Relaxed structures: Ta2W3TiC6

In Ta2W3TiC6, one Ta atom in 8 (site 2 of 2) was replaced by V or Sn. All runs used one cell of 48 atoms, in which the atoms and the lattice relaxed.

Ta2W3TiC6 (P4mm), relaxed in r2SCAN:
{"group": "P4mm", "cell": {"a": 3.105, "c": 13.163}, "sites": [["C", "1a", 0, 0, 0.1689], ["C", "1a", 0, 0, 0.4987], ["C", "1a", 0, 0, 0.8347], ["C", "1b", 0.5, 0.5, 0.0025], ["C", "1b", 0.5, 0.5, 0.3313], ["C", "1b", 0.5, 0.5, 0.6645], ["Ta", "1a", 0, 0, 0.004], ["Ta", "1a", 0, 0, 0.6677], ["Ti", "1b", 0.5, 0.5, 0.1695], ["W", "1a", 0, 0, 0.3297], ["W", "1b", 0.5, 0.5, 0.495], ["W", "1b", 0.5, 0.5, 0.8336]]}

V substituting for Ta (site 2 of 2) in Ta2W3TiC6 (P4mm), 1 in 8, relaxed in r2SCAN:
{"group": "I4mm", "cell": {"a": 6.193, "c": 26.275}, "sites": [["C", "2a", 0, 0, 0.0832], ["C", "2a", 0, 0, 0.2478], ["C", "2a", 0, 0, 0.4157], ["C", "2a", 0, 0, 0.5833], ["C", "2a", 0, 0, 0.7506], ["C", "2a", 0, 0, 0.9157], ["C", "4b", 0, 0.5, 0.083], ["C", "4b", 0, 0.5, 0.2514], ["C", "4b", 0, 0.5, 0.4159], ["C", "8c", 0.2452, 0.2452, 0.1677], ["C", "8c", 0.2497, 0.2497, 0.3337], ["C", "8c", 0.2499, 0.2499, 0.9994], ["Ta", "2a", 0, 0, 0.4987], ["Ta", "2a", 0, 0, 0.6672], ["Ta", "2a", 0, 0, 0.9974], ["Ta", "4b", 0, 0.5, 0.1668], ["Ta", "4b", 0, 0.5, 0.4976], ["Ti", "8c", 0.2497, 0.2497, 0.4152], ["V", "2a", 0, 0, 0.1615], ["W", "2a", 0, 0, 0.3351], ["W", "2a", 0, 0, 0.8345], ["W", "4b", 0, 0.5, 0.3365], ["W", "8c", 0.2439, 0.2439, 0.2507], ["W", "8c", 0.2444, 0.2444, 0.085]]}

V substituting for Ta (site 2 of 2) in Ta2W3TiC6 (P4mm), 1 in 8, relaxed in PBEsol:
{"group": "I4mm", "cell": {"a": 6.163, "c": 26.109}, "sites": [["C", "2a", 0, 0, 0.084], ["C", "2a", 0, 0, 0.2483], ["C", "2a", 0, 0, 0.4157], ["C", "2a", 0, 0, 0.5832], ["C", "2a", 0, 0, 0.7508], ["C", "2a", 0, 0, 0.9156], ["C", "4b", 0, 0.5, 0.083], ["C", "4b", 0, 0.5, 0.2514], ["C", "4b", 0, 0.5, 0.4158], ["C", "8c", 0.2449, 0.2449, 0.1674], ["C", "8c", 0.2496, 0.2496, 0.3338], ["C", "8c", 0.2498, 0.2498, 0.9994], ["Ta", "2a", 0, 0, 0.4985], ["Ta", "2a", 0, 0, 0.6672], ["Ta", "2a", 0, 0, 0.9978], ["Ta", "4b", 0, 0.5, 0.1669], ["Ta", "4b", 0, 0.5, 0.4978], ["Ti", "8c", 0.2498, 0.2498, 0.4155], ["V", "2a", 0, 0, 0.1637], ["W", "2a", 0, 0, 0.3355], ["W", "2a", 0, 0, 0.8345], ["W", "4b", 0, 0.5, 0.336], ["W", "8c", 0.2455, 0.2455, 0.0845], ["W", "8c", 0.246, 0.246, 0.2502]]}

Sn substituting for Ta (site 2 of 2) in Ta2W3TiC6 (P4mm), 1 in 8, relaxed in r2SCAN:
{"group": "I4mm", "cell": {"a": 6.225, "c": 26.443}, "sites": [["C", "2a", 0, 0, 0.0834], ["C", "2a", 0, 0, 0.2506], ["C", "2a", 0, 0, 0.416], ["C", "2a", 0, 0, 0.5833], ["C", "2a", 0, 0, 0.7494], ["C", "2a", 0, 0, 0.9149], ["C", "4b", 0, 0.5, 0.0825], ["C", "4b", 0, 0.5, 0.25], ["C", "4b", 0, 0.5, 0.4156], ["C", "8c", 0.2469, 0.2469, 0.6673], ["C", "8c", 0.2498, 0.2498, 0.9975], ["C", "8c", 0.25, 0.25, 0.3357], ["Sn", "2a", 0, 0, 0.1672], ["Ta", "2a", 0, 0, 0.4984], ["Ta", "2a", 0, 0, 0.6663], ["Ta", "2a", 0, 0, 0.9993], ["Ta", "4b", 0, 0.5, 0.1651], ["Ta", "4b", 0, 0.5, 0.4985], ["Ti", "8c", 0.2498, 0.2498, 0.9156], ["W", "2a", 0, 0, 0.3347], ["W", "2a", 0, 0, 0.8343], ["W", "4b", 0, 0.5, 0.3346], ["W", "8c", 0.241, 0.241, 0.5804], ["W", "8c", 0.2434, 0.2434, 0.7559]]}

Sn substituting for Ta (site 2 of 2) in Ta2W3TiC6 (P4mm), 1 in 8, relaxed in PBEsol:
{"group": "I4mm", "cell": {"a": 6.198, "c": 26.244}, "sites": [["C", "2a", 0, 0, 0.0831], ["C", "2a", 0, 0, 0.2507], ["C", "2a", 0, 0, 0.4159], ["C", "2a", 0, 0, 0.5832], ["C", "2a", 0, 0, 0.7502], ["C", "2a", 0, 0, 0.9149], ["C", "4b", 0, 0.5, 0.0826], ["C", "4b", 0, 0.5, 0.2508], ["C", "4b", 0, 0.5, 0.4155], ["C", "8c", 0.2475, 0.2475, 0.6673], ["C", "8c", 0.2499, 0.2499, 0.9979], ["C", "8c", 0.25, 0.25, 0.8352], ["Sn", "2a", 0, 0, 0.1668], ["Ta", "2a", 0, 0, 0.4982], ["Ta", "2a", 0, 0, 0.6669], ["Ta", "2a", 0, 0, 0.9987], ["Ta", "4b", 0, 0.5, 0.1662], ["Ta", "4b", 0, 0.5, 0.4979], ["Ti", "8c", 0.25, 0.25, 0.9157], ["W", "2a", 0, 0, 0.3348], ["W", "2a", 0, 0, 0.8348], ["W", "4b", 0, 0.5, 0.3353], ["W", "8c", 0.2416, 0.2416, 0.5812], ["W", "8c", 0.2438, 0.2438, 0.7539]]}
